Computed properties of Ge9Sn2C (Cm)

This crystal was built from Ge3Si (P3m1; itself made from Ge by substitution) by replacing Si by Sn, then replacing 33.3% of the Sn by C in an ordered pattern.

Structure relaxed by PBEsol in the program GPAW. Relaxed separately: the machine-learned potential SevenNet-l3i5.

Computing times, on virtual CPUs of a shared server
Method | k-points | One run
PBEsol (GPAW) | 5×5×2 | 5.3 min on 8 CPUs
LAK (VASP) | 5×5×2 | not given
SevenNet-l3i5 | n/a | 1.4 s on 1 CPU
One run is the wall time to compute the 24-atom cell from scratch, at fixed geometry with those k-points, plus any analysis of its bands, orbitals and charges, which differs between methods.

The density of states is a broadened average over interpolated bands, and can be 20% or more from the value at the Fermi level itself. The formation energy's elemental references include diamond-cubic C.

Method | Formation energy (eV/atom) | Volume per atom (Å³) | Bulk modulus (GPa) | Density of states within 0.4 eV of E_F (states/eV per atom)
PBEsol | 0.195 | 22.27 | n/a | 0.08
SevenNet-l3i5 | 0.203 | 23.31 | 64 | n/a

It has no band gap in PBEsol.

At 0 K, SevenNet-l3i5 finds no imaginary vibration at the zone centre. In PBEsol it is unstable against its elements.

Monoclinic, Cm (No. 8), with a = 6.891 Å, b = 11.966 Å, c = 12.966 Å, β = 90.9°
Sn 4b (0.157, 0.1622, 0.9026), 4b (0.346, 0.3376, 0.6587)
C 2a (0.642, 0, 0.9018), 2a (0.361, 0, 0.6576)
Ge 4b (0.177, 0.1616, 0.4109), 2a (0.660, 0, 0.4074), 4b (0.214, 0.1374, 0.6035), 2a (0.624, 0, 0.5918), 4b (0.165, 0.1623, 0.1010), 2a (0.649, 0, 0.0642), 2a (0.993, 0, 0.3455), 4b (0.008, 0.3315, 0.3437), 4b (0.286, 0.3623, 0.8562), 2a (0.376, 0, 0.8219), 2a (0.978, 0, 0.1530), 4b (0.005, 0.3346, 0.1520)